Relaxed structures: Sn3GeO8

In Sn3GeO8, every Sn atom was replaced by Ti or Pb. Each began in the structure of Sn3GeO8, and the atoms and the lattice relaxed within its symmetry.

Sn3GeO8 (P-4m2), relaxed in r2SCAN:
{"group": "P-4m2", "cell": {"a": 3.932, "c": 9.947}, "sites": [["Ge", "1a", 0, 0, 0], ["O", "2e", 0, 0, 0.186], ["O", "2f", 0.5, 0.5, 0.29], ["O", "2g", 0, 0.5, 0.0305], ["O", "2g", 0, 0.5, 0.4485], ["Sn", "1c", 0.5, 0.5, 0.5], ["Sn", "2g", 0, 0.5, 0.2375]]}

Sn3GeO8 (P-4m2), relaxed in r2SCAN+D3(BJ)-ATM:
{"group": "P-4m2", "cell": {"a": 3.926, "c": 9.925}, "sites": [["Ge", "1a", 0, 0, 0], ["O", "2e", 0, 0, 0.1862], ["O", "2f", 0.5, 0.5, 0.2897], ["O", "2g", 0, 0.5, 0.0301], ["O", "2g", 0, 0.5, 0.4487], ["Sn", "1c", 0.5, 0.5, 0.5], ["Sn", "2g", 0, 0.5, 0.2374]]}

Ti3GeO8 (P-4m2), relaxed in r2SCAN:
{"group": "P-4m2", "cell": {"a": 3.736, "c": 9.636}, "sites": [["Ge", "1a", 0, 0, 0], ["O", "2e", 0, 0, 0.195], ["O", "2f", 0.5, 0.5, 0.2928], ["O", "2g", 0, 0.5, 0.0394], ["O", "2g", 0, 0.5, 0.4544], ["Ti", "1c", 0.5, 0.5, 0.5], ["Ti", "2g", 0, 0.5, 0.2461]]}

Ti3GeO8 (P-4m2), relaxed in r2SCAN+D3(BJ)-ATM:
{"group": "P-4m2", "cell": {"a": 3.732, "c": 9.607}, "sites": [["Ge", "1a", 0, 0, 0], ["O", "2e", 0, 0, 0.1953], ["O", "2f", 0.5, 0.5, 0.2925], ["O", "2g", 0, 0.5, 0.039], ["O", "2g", 0, 0.5, 0.4547], ["Ti", "1c", 0.5, 0.5, 0.5], ["Ti", "2g", 0, 0.5, 0.2461]]}

Pb3GeO8 (P-4m2), unstable to distortion according to a learned potential, relaxed in PBEsol:
{"group": "P-4m2", "cell": {"a": 4.089, "c": 10.59}, "sites": [["Ge", "1a", 0, 0, 0], ["O", "2e", 0, 0, 0.1725], ["O", "2f", 0.5, 0.5, 0.2903], ["O", "2g", 0, 0.5, 0.0257], ["O", "2g", 0, 0.5, 0.4414], ["Pb", "1c", 0.5, 0.5, 0.5], ["Pb", "2g", 0, 0.5, 0.2317]]}

Ti3GeO8 (P-4m2), held on the lattice of Sn3GeO8, relaxed in r2SCAN:
{"group": "P-4m2", "cell": {"a": 3.932, "c": 9.946}, "sites": [["Ge", "1a", 0, 0, 0], ["O", "2e", 0, 0, 0.1908], ["O", "2f", 0.5, 0.5, 0.2967], ["O", "2g", 0, 0.5, 0.0457], ["O", "2g", 0, 0.5, 0.451], ["Ti", "1c", 0.5, 0.5, 0.5], ["Ti", "2g", 0, 0.5, 0.2463]]}

Ti3GeO8 (P-4m2), held on the lattice of Sn3GeO8, relaxed in PBEsol:
{"group": "P-4m2", "cell": {"a": 3.946, "c": 9.994}, "sites": [["Ge", "1a", 0, 0, 0], ["O", "2e", 0, 0, 0.1919], ["O", "2f", 0.5, 0.5, 0.2984], ["O", "2g", 0, 0.5, 0.0486], ["O", "2g", 0, 0.5, 0.4509], ["Ti", "1c", 0.5, 0.5, 0.5], ["Ti", "2g", 0, 0.5, 0.248]]}
